Relaxed structures: SrIrSi

One point defect at a time was put into SrIrSi: Sr vacancy; Si-on-Ir antisite; H interstitial. The perfect cell has 24 atoms. Its lattice was held, and the atoms relaxed.

SrIrSi (P4/nmm), relaxed in PBEsol (our DFT code):
{"group": "P4/nmm", "origin": 2, "cell": {"a": 4.08, "c": 8.335}, "sites": [["Ir", "2a", 0.25, 0.75, 0], ["Si", "2c", 0.25, 0.25, 0.8501], ["Sr", "2c", 0.25, 0.25, 0.3134]]}

SrIrSi (P4/nmm), relaxed in BEEF-vdW (VASP):
{"group": "P4/nmm", "origin": 2, "cell": {"a": 4.128, "c": 8.661}, "sites": [["Ir", "2a", 0.25, 0.75, 0], ["Si", "2c", 0.25, 0.25, 0.8547], ["Sr", "2c", 0.25, 0.25, 0.3086]]}

SrIrSi (P4/nmm), relaxed in optB88-vdW (CP2K):
{"group": "P4/nmm", "origin": 2, "cell": {"a": 4.124, "c": 8.425}, "sites": [["Ir", "2a", 0.25, 0.75, 0], ["Si", "2c", 0.25, 0.25, 0.85], ["Sr", "2c", 0.25, 0.25, 0.3138]]}

A neutral Sr vacancy in SrIrSi (P4/nmm), 24-atom cell, relaxed in r2SCAN (our DFT code):
{"group": "I4mm", "cell": {"a": 8.186, "c": 17.706}, "sites": [["Ir", "8d", 0, 0.2499, 0.4995], ["Ir", "8d", 0, 0.25, 0.9998], ["Si", "2a", 0, 0, 0.429], ["Si", "2a", 0, 0, 0.9323], ["Si", "4b", 0, 0.5, 0.4306], ["Si", "8c", 0.2492, 0.2492, 0.0693], ["Sr", "2a", 0, 0, 0.6502], ["Sr", "4b", 0, 0.5, 0.1507], ["Sr", "8c", 0.2495, 0.2495, 0.8487]]}

A neutral Sr vacancy in SrIrSi (P4/nmm), 24-atom cell, relaxed in PBEsol (our DFT code):
{"group": "I4mm", "cell": {"a": 8.16, "c": 16.67}, "sites": [["Ir", "8d", 0, 0.2491, 0.9996], ["Ir", "8d", 0, 0.2503, 0.5006], ["Si", "2a", 0, 0, 0.4261], ["Si", "2a", 0, 0, 0.9252], ["Si", "4b", 0, 0.5, 0.4258], ["Si", "8c", 0.2481, 0.2481, 0.0752], ["Sr", "2a", 0, 0, 0.656], ["Sr", "4b", 0, 0.5, 0.1555], ["Sr", "8c", 0.2482, 0.2482, 0.343]]}

A neutral Sr vacancy in SrIrSi (P4/nmm), 24-atom cell, relaxed in BEEF-vdW (VASP):
{"group": "I4mm", "cell": {"a": 8.257, "c": 17.322}, "sites": [["Ir", "8d", 0, 0.2497, 0.9999], ["Ir", "8d", 0, 0.2499, 0.4998], ["Si", "2a", 0, 0, 0.4265], ["Si", "2a", 0, 0, 0.9288], ["Si", "4b", 0, 0.5, 0.4278], ["Si", "8c", 0.2488, 0.2488, 0.0727], ["Sr", "2a", 0, 0, 0.653], ["Sr", "4b", 0, 0.5, 0.153], ["Sr", "8c", 0.2499, 0.2499, 0.3459]]}

A neutral Sr vacancy in SrIrSi (P4/nmm), 24-atom cell, relaxed in optB88-vdW (CP2K):
{"group": "I4mm", "cell": {"a": 8.248, "c": 16.851}, "sites": [["Ir", "8d", 0, 0.2495, 0.9997], ["Ir", "8d", 0, 0.2502, 0.5004], ["Si", "2a", 0, 0, 0.4257], ["Si", "2a", 0, 0, 0.9258], ["Si", "4b", 0, 0.5, 0.4256], ["Si", "8c", 0.248, 0.248, 0.0754], ["Sr", "2a", 0, 0, 0.6558], ["Sr", "4b", 0, 0.5, 0.156], ["Sr", "8c", 0.2485, 0.2485, 0.3427]]}

A neutral Si-on-Ir antisite in SrIrSi (P4/nmm), 24-atom cell, relaxed in r2SCAN (our DFT code):
{"group": "I-4m2", "cell": {"a": 8.186, "c": 17.706}, "sites": [["Ir", "2b", 0, 0, 0.5], ["Ir", "4f", 0, 0.5, 0.0025], ["Ir", "8g", 0.2454, 0.2454, 0], ["Si", "2a", 0, 0, 0], ["Si", "8i", 0, 0.2513, 0.5686], ["Si", "8i", 0, 0.2549, 0.0748], ["Sr", "8i", 0, 0.2462, 0.3476], ["Sr", "8i", 0, 0.2494, 0.8489]]}

A neutral Si-on-Ir antisite in SrIrSi (P4/nmm), 24-atom cell, relaxed in PBEsol (our DFT code):
{"group": "I-4m2", "cell": {"a": 8.16, "c": 16.67}, "sites": [["Ir", "2b", 0, 0, 0.5], ["Ir", "4f", 0, 0.5, 0.0022], ["Ir", "8g", 0.2455, 0.2455, 0], ["Si", "2a", 0, 0, 0], ["Si", "8i", 0, 0.2513, 0.5743], ["Si", "8i", 0, 0.2565, 0.0809], ["Sr", "8i", 0, 0.2458, 0.3425], ["Sr", "8i", 0, 0.2486, 0.8442]]}

A neutral Si-on-Ir antisite in SrIrSi (P4/nmm), 24-atom cell, relaxed in BEEF-vdW (VASP):
{"group": "I-4m2", "cell": {"a": 8.257, "c": 17.322}, "sites": [["Ir", "2b", 0, 0, 0.5], ["Ir", "4f", 0, 0.5, 0.0025], ["Ir", "8g", 0.2461, 0.2461, 0], ["Si", "2a", 0, 0, 0], ["Si", "8i", 0, 0.2511, 0.5718], ["Si", "8i", 0, 0.254, 0.0776], ["Sr", "8i", 0, 0.2465, 0.3453], ["Sr", "8i", 0, 0.2484, 0.8469]]}

A neutral Si-on-Ir antisite in SrIrSi (P4/nmm), 24-atom cell, relaxed in optB88-vdW (CP2K):
{"group": "I-4m2", "cell": {"a": 8.248, "c": 16.851}, "sites": [["Ir", "2b", 0, 0, 0.5], ["Ir", "4f", 0, 0.5, 0.0025], ["Ir", "8g", 0.246, 0.246, 0], ["Si", "2a", 0, 0, 0], ["Si", "8i", 0, 0.2513, 0.5742], ["Si", "8i", 0, 0.2555, 0.0806], ["Sr", "8i", 0, 0.2458, 0.3425], ["Sr", "8i", 0, 0.2493, 0.8438]]}

A neutral H interstitial in SrIrSi (P4/nmm), 24-atom cell, relaxed in r2SCAN (our DFT code):
{"group": "I-4m2", "cell": {"a": 8.186, "c": 17.706}, "sites": [["H", "2c", 0, 0.5, 0.25], ["Ir", "2a", 0, 0, 0], ["Ir", "2b", 0, 0, 0.5], ["Ir", "4f", 0, 0.5, 0.5005], ["Ir", "8g", 0.2495, 0.2495, 0], ["Si", "8i", 0, 0.2483, 0.9304], ["Si", "8i", 0, 0.2496, 0.4307], ["Sr", "8i", 0, 0.2509, 0.6505], ["Sr", "8i", 0, 0.2605, 0.1563]]}

A neutral H interstitial in SrIrSi (P4/nmm), 24-atom cell, relaxed in PBEsol (our DFT code):
{"group": "I-4m2", "cell": {"a": 8.16, "c": 16.67}, "sites": [["H", "2c", 0, 0.5, 0.25], ["Ir", "2a", 0, 0, 0], ["Ir", "2b", 0, 0, 0.5], ["Ir", "4f", 0, 0.5, 0.5007], ["Ir", "8g", 0.2494, 0.2494, 0], ["Si", "8i", 0, 0.2483, 0.9246], ["Si", "8i", 0, 0.2496, 0.4257], ["Sr", "8i", 0, 0.2506, 0.6557], ["Sr", "8i", 0, 0.2591, 0.1602]]}

A neutral H interstitial in SrIrSi (P4/nmm), 24-atom cell, relaxed in BEEF-vdW (VASP):
{"group": "I-4m2", "cell": {"a": 8.257, "c": 17.322}, "sites": [["H", "2c", 0, 0.5, 0.25], ["Ir", "2a", 0, 0, 0], ["Ir", "2b", 0, 0, 0.5], ["Ir", "4f", 0, 0.5, 0.5004], ["Ir", "8g", 0.2495, 0.2495, 0], ["Si", "8i", 0, 0.2485, 0.9272], ["Si", "8i", 0, 0.2494, 0.4277], ["Sr", "8i", 0, 0.2507, 0.6531], ["Sr", "8i", 0, 0.2599, 0.158]]}

A neutral H interstitial in SrIrSi (P4/nmm), 24-atom cell, relaxed in optB88-vdW (CP2K):
{"group": "I-4m2", "cell": {"a": 8.248, "c": 16.851}, "sites": [["H", "2c", 0, 0.5, 0.25], ["Ir", "2a", 0, 0, 0], ["Ir", "2b", 0, 0, 0.5], ["Ir", "4f", 0, 0.5, 0.5005], ["Ir", "8g", 0.2495, 0.2495, 0], ["Si", "8i", 0, 0.2484, 0.9247], ["Si", "8i", 0, 0.2493, 0.4256], ["Sr", "8i", 0, 0.2506, 0.656], ["Sr", "8i", 0, 0.2591, 0.1603]]}
